Relaxed structures from a DFT study of Al on Ga's site in GaAs (F-43m)

They can include metastable forms and reference structures, such as a clean host or a free molecule. Learned potentials proposed many of the starting structures, and made any amorphous part.

A periodic cell (AlAs27Ga26), relaxed in r2SCAN:
54
Lattice="-8.502 0 8.502 0 8.502 8.502 -8.502 8.502 0" pbc="T T T"
Ga -2.834 2.835 0.002
Ga -2.833 0.003 2.835
Ga -5.668 2.836 2.834
Ga -8.501 5.665 2.837
Ga -2.834 5.671 2.835
As -7.083 7.088 4.25
As -4.25 4.254 4.253
As -9.916 9.921 4.254
Ga -5.666 0.004 5.665
Ga -2.831 2.838 5.669
Ga -11.336 5.668 5.666
Ga -5.668 5.67 5.668
Ga -8.501 8.501 5.668
Ga -5.67 11.338 5.669
As -7.085 4.252 7.083
As -9.918 7.085 7.084
As -4.25 7.088 7.085
As -12.75 9.921 7.085
As -7.084 9.92 7.086
As -9.916 12.757 7.089
Ga -5.67 2.834 8.5
Ga -14.166 5.667 8.501
Ga -8.502 5.668 8.5
Ga -2.836 5.67 8.504
Ga -11.335 8.502 8.501
Ga -5.669 8.502 8.503
Ga -8.501 11.336 8.502
Al -8.498 16.99 8.505
As -9.918 4.254 9.921
As -12.753 7.088 9.92
As -7.086 7.086 9.919
As -15.592 9.919 9.913
As -9.919 9.92 9.919
As -4.251 9.92 9.921
As -12.755 12.753 9.918
As -7.084 12.755 9.919
As -9.919 15.587 9.924
Ga -8.501 2.835 11.336
Ga -5.668 5.67 11.335
Ga -14.17 8.508 11.335
Ga -8.503 8.502 11.336
Ga -11.337 11.336 11.334
As -9.92 7.089 12.756
As -12.753 9.923 12.754
As -7.086 9.922 12.753
As -15.587 12.756 12.752
As -9.918 12.751 12.755
As -12.751 15.59 12.753
Ga -8.501 5.67 14.169
Ga -11.337 8.509 14.172
Ga -8.505 11.334 14.172
As -9.91 9.915 15.599
As -12.75 12.753 15.587
As -15.581 15.589 15.585

A periodic cell (AlAs64Ga63), relaxed in r2SCAN:
128
Lattice="-11.336 0 11.336 0 11.336 11.336 -11.336 11.336 0" pbc="T T T"
Ga -2.835 2.834 0.001
Ga -5.667 5.668 0.001
Ga -8.499 8.499 -0.002
Ga -2.834 0.002 2.835
Ga -5.668 2.835 2.835
Ga 0.001 2.834 2.834
Ga -8.502 5.669 2.834
Ga -2.834 5.669 2.835
Ga -11.335 8.498 2.837
Ga -5.668 8.503 2.834
As -9.917 9.92 4.25
As -4.25 4.252 4.252
As -7.084 7.086 4.251
As -12.75 12.753 4.254
Ga -5.667 0.001 5.668
Ga -8.502 2.835 5.668
Ga -2.833 2.835 5.669
Ga -11.336 5.667 5.67
Ga -5.667 5.669 5.669
Ga 0 5.668 5.668
Ga -14.17 8.502 5.669
Ga -8.502 8.503 5.668
Ga -2.834 8.504 5.669
Ga -11.334 11.335 5.669
Ga -5.668 11.337 5.668
Ga -8.502 14.171 5.668
As -7.084 4.252 7.085
As -9.918 7.085 7.085
As -4.25 7.086 7.086
As -12.752 9.919 7.085
As -7.085 9.919 7.085
As -15.586 12.753 7.085
As -9.918 12.753 7.086
As -12.752 15.588 7.086
Ga -8.5 0.002 8.499
Ga -5.666 2.836 8.502
Ga -14.17 5.668 8.502
Ga -8.502 5.668 8.502
Ga -2.832 5.671 8.504
Ga -17.003 8.502 8.501
Ga -11.335 8.502 8.502
Ga -5.667 8.503 8.503
Ga -14.169 11.336 8.502
Ga -8.502 11.336 8.502
Ga -11.336 14.17 8.502
Ga -5.669 14.171 8.503
Ga -8.502 17.004 8.502
As -9.919 4.25 9.917
As -12.753 7.085 9.919
As -7.085 7.085 9.919
As -15.586 9.919 9.919
As -9.919 9.919 9.919
As -4.251 9.921 9.919
As -18.418 12.754 9.919
As -12.753 12.753 9.919
As -7.085 12.753 9.92
As -15.586 15.588 9.919
As -9.918 15.587 9.919
As -12.75 18.423 9.922
Ga -8.504 2.833 11.333
Ga -11.335 5.668 11.335
Ga -5.669 5.668 11.336
Ga -14.17 8.502 11.336
Ga -8.502 8.502 11.336
Ga -2.836 8.502 11.338
Ga -17.003 11.336 11.336
Ga -11.336 11.336 11.336
Ga -5.668 11.336 11.337
Ga -14.169 14.17 11.336
Ga -8.502 14.17 11.337
Ga -11.335 17.003 11.337
Al -11.333 22.657 11.339
As -21.261 12.751 12.746
As -12.753 4.253 12.755
As -15.587 7.086 12.754
As -9.919 7.085 12.753
As -18.421 9.921 12.754
As -12.753 9.919 12.753
As -7.085 9.919 12.754
As -15.586 12.754 12.753
As -9.919 12.753 12.753
As -4.251 12.753 12.754
As -18.423 15.586 12.751
As -12.753 15.587 12.754
As -7.085 15.587 12.754
As -15.588 18.42 12.754
As -9.918 18.422 12.753
As -12.754 21.254 12.758
Ga -8.502 5.668 14.169
Ga -11.336 8.502 14.17
Ga -5.668 8.502 14.171
Ga -19.839 11.34 14.169
Ga -14.17 11.336 14.17
Ga -8.502 11.336 14.171
Ga -17.004 14.171 14.169
Ga -11.336 14.17 14.171
Ga -14.17 17.003 14.17
As -12.753 7.086 15.588
As -15.587 9.92 15.588
As -9.919 9.92 15.587
As -18.421 12.755 15.587
As -12.753 12.753 15.587
As -7.085 12.753 15.587
As -21.255 15.587 15.587
As -15.588 15.587 15.587
As -9.919 15.587 15.587
As -18.421 18.421 15.587
As -12.754 18.419 15.589
As -15.586 21.255 15.587
Ga -8.502 8.502 17.003
Ga -11.337 11.336 17.005
Ga -14.17 14.17 17.004
Ga -17.004 17.004 17.004
As -12.754 9.922 18.424
As -15.588 12.755 18.421
As -9.92 12.754 18.42
As -18.421 15.587 18.421
As -12.753 15.586 18.422
As -21.254 18.421 18.42
As -15.587 18.421 18.421
As -18.42 21.255 18.42
Ga -11.335 8.502 19.837
Ga -14.171 11.341 19.84
Ga -11.34 14.166 19.84
As -12.744 12.747 21.267
As -15.587 15.587 21.256
As -18.418 18.419 21.253
As -21.249 21.255 21.253

A periodic cell (AlAs27Ga26), relaxed in HSE06:
54
Lattice="-8.502 0 8.502 0 8.502 8.502 -8.502 8.502 0" pbc="T T T"
Ga -2.834 2.835 0.002
Ga -2.833 0.003 2.835
Ga -5.668 2.836 2.834
Ga -8.501 5.665 2.837
Ga -2.834 5.671 2.835
As -7.083 7.088 4.25
As -4.25 4.254 4.253
As -9.916 9.921 4.254
Ga -5.666 0.004 5.665
Ga -2.831 2.838 5.669
Ga -11.336 5.668 5.666
Ga -5.668 5.67 5.668
Ga -8.501 8.501 5.668
Ga -5.67 11.338 5.669
As -7.085 4.252 7.083
As -9.918 7.085 7.084
As -4.25 7.088 7.085
As -12.75 9.921 7.085
As -7.084 9.92 7.086
As -9.916 12.757 7.089
Ga -5.67 2.834 8.5
Ga -14.166 5.667 8.501
Ga -8.502 5.668 8.5
Ga -2.836 5.67 8.504
Ga -11.335 8.502 8.501
Ga -5.669 8.502 8.503
Ga -8.501 11.336 8.502
Al -8.498 16.99 8.505
As -9.918 4.254 9.921
As -12.753 7.088 9.92
As -7.086 7.086 9.919
As -15.592 9.919 9.913
As -9.919 9.92 9.919
As -4.251 9.92 9.921
As -12.755 12.753 9.918
As -7.084 12.755 9.919
As -9.919 15.587 9.924
Ga -8.501 2.835 11.336
Ga -5.668 5.67 11.335
Ga -14.17 8.508 11.335
Ga -8.503 8.502 11.336
Ga -11.337 11.336 11.334
As -9.92 7.089 12.756
As -12.753 9.923 12.754
As -7.086 9.922 12.753
As -15.587 12.756 12.752
As -9.918 12.751 12.755
As -12.751 15.59 12.753
Ga -8.501 5.67 14.169
Ga -11.337 8.509 14.172
Ga -8.505 11.334 14.172
As -9.91 9.915 15.599
As -12.75 12.753 15.587
As -15.581 15.589 15.585

A periodic cell (AlAs27Ga26), relaxed in DD-RSH-CAM:
54
Lattice="-8.502 0 8.502 0 8.502 8.502 -8.502 8.502 0" pbc="T T T"
Ga -2.834 2.835 0.002
Ga -2.833 0.003 2.835
Ga -5.668 2.836 2.834
Ga -8.501 5.665 2.837
Ga -2.834 5.671 2.835
As -7.083 7.088 4.25
As -4.25 4.254 4.253
As -9.916 9.921 4.254
Ga -5.666 0.004 5.665
Ga -2.831 2.838 5.669
Ga -11.336 5.668 5.666
Ga -5.668 5.67 5.668
Ga -8.501 8.501 5.668
Ga -5.67 11.338 5.669
As -7.085 4.252 7.083
As -9.918 7.085 7.084
As -4.25 7.088 7.085
As -12.75 9.921 7.085
As -7.084 9.92 7.086
As -9.916 12.757 7.089
Ga -5.67 2.834 8.5
Ga -14.166 5.667 8.501
Ga -8.502 5.668 8.5
Ga -2.836 5.67 8.504
Ga -11.335 8.502 8.501
Ga -5.669 8.502 8.503
Ga -8.501 11.336 8.502
Al -8.498 16.99 8.505
As -9.918 4.254 9.921
As -12.753 7.088 9.92
As -7.086 7.086 9.919
As -15.592 9.919 9.913
As -9.919 9.92 9.919
As -4.251 9.92 9.921
As -12.755 12.753 9.918
As -7.084 12.755 9.919
As -9.919 15.587 9.924
Ga -8.501 2.835 11.336
Ga -5.668 5.67 11.335
Ga -14.17 8.508 11.335
Ga -8.503 8.502 11.336
Ga -11.337 11.336 11.334
As -9.92 7.089 12.756
As -12.753 9.923 12.754
As -7.086 9.922 12.753
As -15.587 12.756 12.752
As -9.918 12.751 12.755
As -12.751 15.59 12.753
Ga -8.501 5.67 14.169
Ga -11.337 8.509 14.172
Ga -8.505 11.334 14.172
As -9.91 9.915 15.599
As -12.75 12.753 15.587
As -15.581 15.589 15.585
